Relaxed structures: Sr2TiSnO6

In Sr2TiSnO6, every Ti atom was replaced by Mn, Zr, Nb or Hf. Each began in the structure of Sr2TiSnO6, and the atoms and the lattice relaxed within its symmetry.

Sr2ZrSnO6 (P4/mmm), held on the lattice of Sr2TiSnO6, relaxed in PBEsol (VASP):
{"group": "P4/mmm", "cell": {"a": 3.989, "c": 7.943}, "sites": [["O", "2e", 0, 0.5, 0.5], ["O", "2f", 0, 0.5, 0], ["O", "2h", 0.5, 0.5, 0.2473], ["Sn", "1c", 0.5, 0.5, 0], ["Sr", "2g", 0, 0, 0.2467], ["Zr", "1d", 0.5, 0.5, 0.5]]}
